Relaxed structures: LaZn

In LaZn, a fraction x of the Zn atoms was replaced by Ag. Every composition used one cell of 6 atoms with 3 of these sites, and the atoms and the lattice relaxed.

LaZn (R-3m), relaxed in r2SCAN (VASP):
{"group": "R-3m", "cell": {"a": 5.306, "c": 6.492}, "sites": [["La", "3a", 0, 0, 0], ["Zn", "3b", 0, 0, 0.5]]}

LaZn (R-3m), relaxed in PBEsol (VASP):
{"group": "R-3m", "cell": {"a": 5.217, "c": 6.386}, "sites": [["La", "3a", 0, 0, 0], ["Zn", "3b", 0, 0, 0.5]]}

La3Zn2Ag (P-3m1), relaxed in PBEsol (VASP):
{"group": "P-3m1", "cell": {"a": 5.253, "c": 6.441}, "sites": [["Ag", "1b", 0, 0, 0.5], ["La", "1a", 0, 0, 0], ["La", "2d", "1/3", "2/3", 0.67], ["Zn", "2d", "1/3", "2/3", 0.1619]]}

La3ZnAg2 (P-3m1), relaxed in PBEsol (VASP):
{"group": "P-3m1", "cell": {"a": 5.285, "c": 6.468}, "sites": [["Ag", "2d", "1/3", "2/3", 0.1777], ["La", "1a", 0, 0, 0], ["La", "2d", "1/3", "2/3", 0.6679], ["Zn", "1b", 0, 0, 0.5]]}

LaAg (R-3m), relaxed in r2SCAN (VASP):
{"group": "R-3m", "cell": {"a": 5.398, "c": 6.6}, "sites": [["Ag", "3b", 0, 0, 0.5], ["La", "3a", 0, 0, 0]]}

LaAg (R-3m), relaxed in PBEsol (VASP):
{"group": "R-3m", "cell": {"a": 5.302, "c": 6.498}, "sites": [["Ag", "3b", 0, 0, 0.5], ["La", "3a", 0, 0, 0]]}
